Crystal record: Pb2Si (Imm2)

Pb2Si was built from Ge2Si (Imm2; itself made from Ge by substitution) by replacing Ge by Pb.

The geometry is from r2SCAN (VASP, 520 eV cutoff) under symmetry constraints. Values from PBE (VASP) and the machine-learned potential PET-OMAD-S follow a separate relaxation.

Computing times, on virtual CPUs of a shared server
Method | k-points | One run
r2SCAN (VASP) | 8×8×8 | not given
r2SCAN (GPAW) | 8×8×8 | 16 min on 8 CPUs
PBE (VASP) | 8×8×8 | not given
PET-OMAD-S | n/a | under 1 s on 1 CPU
One run is the wall time to compute the 6-atom cell from scratch, at fixed geometry with those k-points, plus any analysis of its bands, orbitals and charges, which differs between methods.

The density of states is a broadened average over interpolated bands, and can be 20% or more from the value at the Fermi level itself.

data_Pb2Si
_symmetry_space_group_name_H-M 'Imm2'
_symmetry_Int_Tables_number 44
_cell_length_a 4.5
_cell_length_b 13.657
_cell_length_c 6.544
_cell_angle_alpha 90
_cell_angle_beta 90
_cell_angle_gamma 90
loop_
_atom_site_label
_atom_site_fract_x
_atom_site_fract_y
_atom_site_fract_z
Si1 0 0.1689 0.7496
Pb1 0 0 0.9603
Pb2 0.5 0 0.2568
Pb3 0 0.3195 0.0169

At 0 K, PET-OMAD-S finds a vibration that is very soft or unstable. In r2SCAN it is unstable against its elements.

Method | Formation energy (eV/atom) | Volume per atom (Å³) | Bulk modulus (GPa) | Density of states at E_F (states/eV per atom)
r2SCAN | 0.348 | 33.51 | n/a | 0.17
PBE | 0.398 | 34.90 | n/a | 0.22
PET-OMAD-S | 0.401 | 33.15 | 37 | n/a

It has no band gap in r2SCAN.